Relaxed structures: Fe3Co2Pt3Ni4

In Fe3Co2Pt3Ni4, one Ni atom in 8 (next to 4 Fe, 5 Ni and 3 Pt) was replaced by Cu or Pd. All runs used one cell of 24 atoms, in which the atoms and the lattice relaxed.

Fe3Co2Pt3Ni4 (Pm), spin-polarized, relaxed in r2SCAN:
{"group": "Pm", "cell": {"a": 5.207, "b": 3.644, "c": 8.219, "beta": 108.17}, "sites": [["Co", "1b", 0.3334, 0.5, 0.1748], ["Co", "1b", 0.6706, 0.5, 0.8336], ["Fe", "1a", 0.0108, 0, 0.0152], ["Fe", "1a", 0.3293, 0, 0.6551], ["Fe", "1a", 0.66, 0, 0.3313], ["Ni", "1a", 0.1627, 0, 0.3352], ["Ni", "1b", 0.4815, 0.5, 0.4899], ["Ni", "1b", 0.8485, 0.5, 0.1784], ["Ni", "1b", 0.9984, 0.5, 0.4905], ["Pt", "1a", 0.5215, 0, 0.0097], ["Pt", "1a", 0.8149, 0, 0.654], ["Pt", "1b", 0.1685, 0.5, 0.8322]]}

Cu substituting for Ni (next to 4 Fe, 5 Ni and 3 Pt) in Fe3Co2Pt3Ni4 (Pm), 1 in 8, spin-polarized, relaxed in PBEsol:
24
Lattice="-5.167 -3.6101 -0.0034 -5.167 3.6101 -0.0034 2.5785 0 -7.7238" pbc="T T T"
Pt -3.88 -1.805 -6.452
Pt -3.878 1.805 -6.459
Co -1.3 -1.805 -6.417
Co -1.3 1.805 -6.409
Pt -7.695 0.004 -5.069
Fe -5.194 -0.017 -5.081
Pt -2.528 -0.004 -5.066
Fe -0.027 0.017 -5.078
Ni -6.373 -1.805 -3.807
Ni -3.893 -1.805 -3.789
Ni -6.405 1.805 -3.802
Cu -3.897 1.805 -3.776
Fe -7.705 0.021 -2.564
Ni -5.165 -0.01 -2.58
Fe -2.538 -0.021 -2.561
Ni 0.002 0.01 -2.577
Co -6.447 -1.805 -1.38
Ni -3.942 -1.805 -1.355
Co -6.43 1.805 -1.374
Ni -3.942 1.805 -1.332
Pt -7.833 0.001 -0.082
Fe -5.178 -0.007 -0.118
Pt -2.666 -0.001 -0.079
Fe -0.011 0.007 -0.114

Cu substituting for Ni (next to 4 Fe, 5 Ni and 3 Pt) in Fe3Co2Pt3Ni4 (Pm), 1 in 8, spin-polarized, relaxed in r2SCAN:
24
Lattice="-5.2078 -3.662 -0.0431 -5.2078 3.662 -0.0431 2.5395 0 -7.776" pbc="T T T"
Pt -3.972 -1.831 -6.535
Co -1.385 -1.831 -6.5
Pt -3.982 1.831 -6.525
Co -1.386 1.831 -6.508
Pt -7.809 0.001 -5.165
Fe -5.282 -0.024 -5.168
Pt -2.601 -0.001 -5.122
Fe -0.074 0.024 -5.125
Ni -6.465 -1.831 -3.875
Ni -3.962 -1.831 -3.857
Ni -6.492 1.831 -3.889
Cu -3.962 1.831 -3.844
Ni -5.199 -0.009 -2.659
Fe -7.777 0.028 -2.642
Fe -2.57 -0.028 -2.599
Ni 0.009 0.009 -2.616
Co -6.485 -1.831 -1.426
Ni -3.959 -1.831 -1.41
Co -6.477 1.831 -1.414
Ni -3.948 1.831 -1.401
Fe -5.221 0 -0.164
Pt -7.895 0.001 -0.138
Pt -2.687 -0.001 -0.095
Fe -0.014 0 -0.12

Pd substituting for Ni (next to 4 Fe, 5 Ni and 3 Pt) in Fe3Co2Pt3Ni4 (Pm), 1 in 8, spin-polarized, relaxed in PBEsol:
24
Lattice="-5.1841 -3.6288 0.0237 -5.1841 3.6288 0.0237 2.6275 0 -7.7655" pbc="T T T"
Pt -3.857 -1.814 -6.464
Co -1.259 -1.814 -6.456
Pt -3.838 1.814 -6.482
Co -1.26 1.814 -6.433
Pt -7.663 0.023 -5.077
Fe -5.172 -0.034 -5.088
Pt -2.479 -0.023 -5.101
Fe 0.012 0.034 -5.111
Ni -6.376 -1.814 -3.791
Ni -3.885 -1.814 -3.789
Ni -6.429 1.814 -3.773
Pd -3.887 1.814 -3.745
Fe -2.526 -0.051 -2.555
Ni -0.014 0.031 -2.564
Ni -5.198 -0.031 -2.54
Fe -7.711 0.051 -2.531
Co -6.477 -1.814 -1.345
Ni -3.953 -1.814 -1.34
Co -6.456 1.814 -1.337
Ni -3.98 1.814 -1.258
Fe -5.195 -0.016 -0.085
Pt -2.674 -0.003 -0.068
Fe -0.011 0.016 -0.109
Pt -7.858 0.003 -0.044

Pd substituting for Ni (next to 4 Fe, 5 Ni and 3 Pt) in Fe3Co2Pt3Ni4 (Pm), 1 in 8, spin-polarized, relaxed in r2SCAN:
24
Lattice="-5.2289 -3.6725 0.0094 -5.2289 3.6725 0.0094 2.6285 0 -7.8344" pbc="T T T"
Pt -3.918 -1.836 -6.528
Co -1.297 -1.836 -6.535
Pt -3.893 1.836 -6.549
Co -1.301 1.836 -6.512
Fe -5.227 -0.032 -5.151
Pt -2.514 -0.026 -5.15
Fe 0.002 0.032 -5.161
Pt -7.743 0.026 -5.141
Ni -6.446 -1.836 -3.842
Ni -3.929 -1.836 -3.84
Ni -6.502 1.836 -3.813
Pd -3.934 1.836 -3.796
Fe -7.786 0.046 -2.575
Ni -5.234 -0.035 -2.588
Fe -2.557 -0.046 -2.585
Ni -0.006 0.035 -2.598
Co -6.535 -1.836 -1.364
Ni -3.972 -1.836 -1.384
Co -6.519 1.836 -1.352
Ni -4.01 1.836 -1.296
Pt -7.929 0.003 -0.065
Fe -5.243 -0.018 -0.104
Pt -2.7 -0.003 -0.074
Fe -0.014 0.018 -0.114
